Relaxed structures: Al4As3Sb

Biaxial strain was applied to Al4As3Sb in the (0001) plane. Positive strain is tensile. Indices refer to the conventional cell of the ordered crystal (R3m). On the cubic axes of the simpler crystal in which As and Sb aren't told apart, (0001) is of the type {111}. The atoms and the rest of the lattice relaxed, so that the only stress is the imposed one.

Al4As3Sb (R3m), -2% biaxial strain in the (0001) plane, relaxed in PBE (VASP):
{"group": "R3m", "cell": {"a": 4.058, "c": 41.049}, "sites": [["Al", "3a", 0, 0, 0.2517], ["Al", "3a", 0, 0, 0.5047], ["Al", "3a", 0, 0, 0.7462], ["Al", "3a", 0, 0, 0.999], ["As", "3a", 0, 0, 0.0595], ["As", "3a", 0, 0, 0.3122], ["As", "3a", 0, 0, 0.5651], ["Sb", "3a", 0, 0, 0.8114]]}

Al4As3Sb (R3m), -1% biaxial strain in the (0001) plane, relaxed in PBE (VASP):
{"group": "R3m", "cell": {"a": 4.1, "c": 40.84}, "sites": [["Al", "3a", 0, 0, 0.0012], ["Al", "3a", 0, 0, 0.2539], ["Al", "3a", 0, 0, 0.4955], ["Al", "3a", 0, 0, 0.7484], ["As", "3a", 0, 0, 0.4348], ["As", "3a", 0, 0, 0.6876], ["As", "3a", 0, 0, 0.9403], ["Sb", "3a", 0, 0, 0.1883]]}

Al4As3Sb (R3m), +1% biaxial strain in the (0001) plane, relaxed in PBE (VASP):
{"group": "R3m", "cell": {"a": 4.182, "c": 40.441}, "sites": [["Al", "3a", 0, 0, 0.2512], ["Al", "3a", 0, 0, 0.5041], ["Al", "3a", 0, 0, 0.7458], ["Al", "3a", 0, 0, 0.9985], ["As", "3a", 0, 0, 0.06], ["As", "3a", 0, 0, 0.3127], ["As", "3a", 0, 0, 0.5655], ["Sb", "3a", 0, 0, 0.8122]]}

Al4As3Sb (R3m), +2% biaxial strain in the (0001) plane, relaxed in PBE (VASP):
{"group": "R3m", "cell": {"a": 4.224, "c": 40.252}, "sites": [["Al", "3a", 0, 0, 0.0016], ["Al", "3a", 0, 0, 0.2543], ["Al", "3a", 0, 0, 0.4962], ["Al", "3a", 0, 0, 0.749], ["As", "3a", 0, 0, 0.4344], ["As", "3a", 0, 0, 0.6871], ["As", "3a", 0, 0, 0.9398], ["Sb", "3a", 0, 0, 0.1876]]}

Al4As3Sb (R3m), +2% biaxial strain in the (0001) plane, other dimensions held, relaxed in PBE (VASP):
{"group": "R3m", "cell": {"a": 4.224, "c": 40.637}, "sites": [["Al", "3a", 0, 0, 0.0015], ["Al", "3a", 0, 0, 0.2542], ["Al", "3a", 0, 0, 0.4961], ["Al", "3a", 0, 0, 0.7488], ["As", "3a", 0, 0, 0.4346], ["As", "3a", 0, 0, 0.6873], ["As", "3a", 0, 0, 0.9399], ["Sb", "3a", 0, 0, 0.1877]]}
